Relaxed structures: DyTaO4

A uniaxial stress strained DyTaO4 along [010]. Positive strain is tensile. The atoms and the rest of the lattice relaxed, so that the only stress is the imposed one.

DyTaO4 (P2/c), -1% uniaxial strain along [010], spin-polarized, not the ground state, relaxed in PBEsol (VASP):
{"group": "P2/c", "cell": {"a": 5.133, "b": 5.38, "c": 5.314, "beta": 97.1}, "sites": [["Dy", "2e", 0, 0.2339, 0.75], ["O", "4g", 0.2502, 0.0785, 0.1012], ["O", "4g", 0.2675, 0.4408, 0.4893], ["Ta", "2f", 0.5, 0.3069, 0.25]]}

DyTaO4 (P2/c), -2% uniaxial strain along [010], spin-polarized, not the ground state, relaxed in PBEsol (VASP):
{"group": "P2/c", "cell": {"a": 5.148, "b": 5.326, "c": 5.328, "beta": 97.21}, "sites": [["Dy", "2e", 0, 0.235, 0.75], ["O", "4g", 0.2507, 0.0757, 0.1007], ["O", "4g", 0.2673, 0.442, 0.4869], ["Ta", "2f", 0.5, 0.3057, 0.25]]}

DyTaO4 (P2/c), -3% uniaxial strain along [010], spin-polarized, not the ground state, relaxed in PBEsol (VASP):
{"group": "P2/c", "cell": {"a": 5.163, "b": 5.272, "c": 5.341, "beta": 97.33}, "sites": [["Dy", "2e", 0, 0.2358, 0.75], ["O", "4g", 0.2511, 0.073, 0.1003], ["O", "4g", 0.2673, 0.443, 0.4848], ["Ta", "2f", 0.5, 0.3047, 0.25]]}

DyTaO4 (P2/c), -3% uniaxial strain along [010], other dimensions held, spin-polarized, not the ground state, relaxed in PBEsol (VASP):
{"group": "P2/c", "cell": {"a": 5.12, "b": 5.272, "c": 5.302, "beta": 96.99}, "sites": [["Dy", "2e", 0, 0.2364, 0.75], ["O", "4g", 0.2519, 0.0714, 0.0974], ["O", "4g", 0.2659, 0.4434, 0.4848], ["Ta", "2f", 0.5, 0.3028, 0.25]]}
